Relaxed structures: Ti4SiC2Sb

Films of Ti4SiC2Sb with (11-20) faces were cut to different thicknesses. Each has the bulk's composition, and bare surfaces. Indices refer to the conventional cell of the ordered crystal (P-6m2). The in-plane lattice was held at the bulk's, and all atoms relaxed.

The (11-20) surface of Ti4SiC2Sb (P-6m2), 4.7 Å film, relaxed in r2SCAN:
24
Lattice="12.9924 0 0 0 5.4416 0 0 0 16.1077" pbc="T T F"
Sb 6.496 1.319 5.973
Ti 4.221 2.836 6.523
Ti 8.772 2.836 6.523
Ti 2.13 0.788 6.639
Ti 10.862 0.788 6.639
C 3.23 4.549 6.61
C 9.762 4.549 6.61
Si 0 2.28 6.817
Si 0 0.002 8.054
Ti 4.447 0.007 8.054
Ti 8.545 0.007 8.054
C 3.262 1.815 8.054
C 9.73 1.815 8.054
Sb 6.496 3.574 8.054
Ti 1.994 3.652 8.054
Ti 10.998 3.652 8.054
Si 0 2.28 9.291
Ti 2.13 0.788 9.469
Ti 10.862 0.788 9.469
C 3.23 4.549 9.498
C 9.762 4.549 9.498
Ti 4.221 2.836 9.585
Ti 8.772 2.836 9.585
Sb 6.496 1.319 10.135

The (11-20) surface of Ti4SiC2Sb (P-6m2), 4.7 Å film, relaxed in PBEsol:
24
Lattice="12.9625 0 0 0 5.3827 0 0 0 16.1077" pbc="T T F"
Sb 6.481 1.236 6.065
Ti 4.224 2.8 6.542
Ti 8.738 2.8 6.542
C 3.224 4.504 6.607
C 9.739 4.504 6.607
Ti 2.111 0.785 6.653
Ti 10.851 0.785 6.653
Si 0 2.304 6.82
Ti 4.425 0.027 8.054
Ti 8.537 0.027 8.054
C 3.24 1.8 8.054
C 9.722 1.8 8.054
Sb 6.481 3.541 8.054
Ti 2.014 3.603 8.054
Ti 10.948 3.603 8.054
Si 0 5.371 8.054
Si 0 2.304 9.288
Ti 2.111 0.785 9.455
Ti 10.851 0.785 9.455
C 3.224 4.504 9.501
C 9.739 4.504 9.501
Ti 4.224 2.8 9.566
Ti 8.738 2.8 9.566
Sb 6.481 1.236 10.042

The (11-20) surface of Ti4SiC2Sb (P-6m2), 6.2 Å film, relaxed in r2SCAN:
32
Lattice="12.9924 0 0 0 5.4416 0 0 0 17.6616" pbc="T T F"
Sb 6.496 1.286 5.956
Ti 4.173 2.837 6.471
Ti 8.82 2.837 6.471
Ti 2.073 0.795 6.605
Ti 10.919 0.795 6.605
C 3.187 4.563 6.625
C 9.805 4.563 6.625
Si 0 2.213 7.357
Sb 6.496 3.616 7.815
Si 0 5.302 7.817
Ti 4.391 0.04 7.987
Ti 8.601 0.04 7.987
C 3.267 1.848 8.01
C 9.725 1.848 8.01
Ti 2.037 3.662 8.131
Ti 10.955 3.662 8.131
Ti 2.037 0.941 9.531
Ti 10.955 0.941 9.531
Ti 4.391 2.761 9.674
Ti 8.601 2.761 9.674
C 3.267 4.569 9.652
C 9.725 4.569 9.652
Sb 6.496 0.896 9.847
Si 0 2.581 9.845
Si 0 4.933 10.305
C 3.187 1.842 11.036
C 9.805 1.842 11.036
Ti 2.073 3.516 11.057
Ti 10.919 3.516 11.057
Ti 4.173 0.116 11.191
Ti 8.82 0.116 11.191
Sb 6.496 4.007 11.705

The (11-20) surface of Ti4SiC2Sb (P-6m2), 6.2 Å film, relaxed in PBEsol:
32
Lattice="12.9625 0 0 0 5.3827 0 0 0 17.6616" pbc="T T F"
Sb 6.481 1.193 6.066
Ti 4.198 2.81 6.515
Ti 8.765 2.81 6.515
Ti 2.072 0.792 6.622
Ti 10.891 0.792 6.622
C 3.175 4.509 6.625
C 9.788 4.509 6.625
Si 0 2.218 7.348
Si 0 5.225 7.811
Sb 6.481 3.602 7.853
Ti 4.369 0.047 8.004
Ti 8.593 0.047 8.004
C 3.248 1.836 8.017
C 9.715 1.836 8.017
Ti 2.045 3.623 8.14
Ti 10.918 3.623 8.14
Ti 2.045 0.931 9.521
Ti 10.918 0.931 9.521
C 3.248 4.527 9.644
C 9.715 4.527 9.644
Ti 4.369 2.739 9.658
Ti 8.593 2.739 9.658
Sb 6.481 0.91 9.809
Si 0 2.534 9.85
Si 0 4.91 10.313
C 3.175 1.818 11.037
C 9.788 1.818 11.037
Ti 2.072 3.484 11.04
Ti 10.891 3.484 11.04
Ti 4.198 0.119 11.147
Ti 8.765 0.119 11.147
Sb 6.481 3.884 11.596

The (11-20) surface of Ti4SiC2Sb (P-6m2), 7.8 Å film, relaxed in r2SCAN:
40
Lattice="12.9924 0 0 0 5.4416 0 0 0 19.2155" pbc="T T F"
Sb 6.496 1.362 5.791
Ti 4.139 2.815 6.447
Ti 8.854 2.815 6.447
C 3.156 4.54 6.599
C 9.836 4.54 6.599
Ti 1.993 0.765 6.674
Ti 10.999 0.765 6.674
Si 0 2.309 6.997
Sb 6.496 3.614 7.73
Ti 4.37 0.009 7.954
Ti 8.622 0.009 7.954
C 3.238 1.813 8.012
C 9.754 1.813 8.012
Ti 2.02 3.629 8.083
Ti 10.972 3.629 8.083
Si 0 5.421 8.16
Ti 2.096 0.91 9.608
Sb 6.496 0.861 9.608
Ti 10.896 0.91 9.608
Ti 4.351 2.724 9.608
Ti 8.641 2.724 9.608
Si 0 2.844 9.608
C 3.268 4.548 9.608
C 9.724 4.548 9.608
Ti 2.02 3.629 11.132
Ti 10.972 3.629 11.132
Si 0 5.421 11.056
C 3.238 1.813 11.203
C 9.754 1.813 11.203
Ti 4.37 0.009 11.262
Ti 8.622 0.009 11.262
Sb 6.496 3.614 11.486
Si 0 2.309 12.218
Ti 1.993 0.765 12.542
Ti 10.999 0.765 12.542
C 3.156 4.54 12.617
C 9.836 4.54 12.617
Ti 4.139 2.815 12.769
Ti 8.854 2.815 12.769
Sb 6.496 1.362 13.424

The (11-20) surface of Ti4SiC2Sb (P-6m2), 7.8 Å film, relaxed in PBEsol:
40
Lattice="12.9625 0 0 0 5.3827 0 0 0 19.2155" pbc="T T F"
Sb 6.481 1.245 5.925
Ti 4.156 2.779 6.493
Ti 8.806 2.779 6.493
C 3.153 4.49 6.614
C 9.81 4.49 6.614
Ti 1.99 0.766 6.697
Ti 10.972 0.766 6.697
Si 0 2.325 6.99
Sb 6.481 3.586 7.774
Ti 4.356 0.02 7.973
Ti 8.606 0.02 7.973
C 3.216 1.799 8.027
C 9.746 1.799 8.027
Ti 2.025 3.592 8.094
Ti 10.937 3.592 8.094
Si 0 5.359 8.164
Ti 2.089 0.903 9.608
Sb 6.481 0.871 9.608
Ti 10.873 0.903 9.608
Ti 4.333 2.703 9.608
Ti 8.629 2.703 9.608
Si 0 2.774 9.608
C 3.252 4.506 9.608
C 9.71 4.506 9.608
Ti 2.025 3.592 11.121
Ti 10.937 3.592 11.121
Si 0 5.359 11.052
Ti 4.356 0.02 11.242
Ti 8.606 0.02 11.242
C 3.216 1.799 11.188
C 9.746 1.799 11.188
Sb 6.481 3.586 11.442
Si 0 2.325 12.226
Ti 1.99 0.766 12.518
Ti 10.972 0.766 12.518
C 3.153 4.49 12.602
C 9.81 4.49 12.602
Ti 4.156 2.779 12.723
Ti 8.806 2.779 12.723
Sb 6.481 1.245 13.291
